Crystal record: Rb2SbSnH (P21/m)

The starting structure is a calculated one from the Alexandria database (agm005001621).

VASP relaxed the cell in HSE06, with PBE PAW potentials (H, Rb_sv, Sn_d, Sb_GW), a 520 eV cutoff, Gaussian smearing of 0.02 eV, 25% exact exchange screened at 0.2 1/Å, and energies, forces and stresses corrected to twice the k-points along each axis by r2SCAN's change. A copy was also relaxed with r2SCAN (VASP) and the machine-learned potential PET-OMat-S.

Computing times, on virtual CPUs of a shared Intel Xeon server
Method | k-points | One run
HSE06 (VASP) | 3×4×2 | not given
r2SCAN (VASP) | 4×6×3 | not given
r2SCAN+D3(BJ) (GPAW) | 4×6×3 | 15 min on 8 CPUs
TASK (GPAW) | 4×6×3 | 15 min on 8 CPUs
B1WC (VASP) | 2×4×2 | not given
PET-OMat-S | n/a | under 1 s on 1 CPU
One run is the wall time to compute the 10-atom cell from scratch, at fixed geometry with those k-points, plus any analysis of its bands, orbitals and charges, which differs between methods. Semilocal runs correct the energies, forces and stresses of HSE06 (VASP) for a coarse k-mesh, and a single run's time leaves them out.

Spin-orbit coupling is left out of the properties listed below, though the crystal holds Sb. The HSE06 k-mesh is coarse, which can put its gap about 0.05 eV off.

{"space_group": "P21/m (No. 11)", "abc_angstrom": [7.204, 4.462, 11.345], "angles": [90, 102.48, 90], "sites": [["H", "2e", 0.4358, 0.75, 0.212], ["Rb", "2e", 0.2054, 0.75, 0.4108], ["Rb", "2e", 0.291, 0.25, 0.0666], ["Sn", "2e", 0.3265, 0.25, 0.6887], ["Sb", "2e", 0.837, 0.25, 0.2049]]}

Band gap (eV): HSE06 gives 0.93, r2SCAN gives 0.64
Formation energy (eV/atom): HSE06 gives −0.349, r2SCAN gives −0.421, PET-OMat-S gives −0.319
Volume per atom (Å³): HSE06 gives 35.60, r2SCAN gives 35.39, PET-OMat-S gives 36.43
Bulk modulus (GPa): PET-OMat-S gives 15
Harmonic-mean electron mass (m_e): r2SCAN gives 0.186

In HSE06 the gap is direct. TASK in the program GPAW disagrees on the band gap, giving 1.50 eV. Local-orbital PBEsol in the program SIESTA disagrees on the band gap, giving 0.30 eV.

At 0 K, PET-OMat-S finds no imaginary vibration in a supercell of 40 atoms.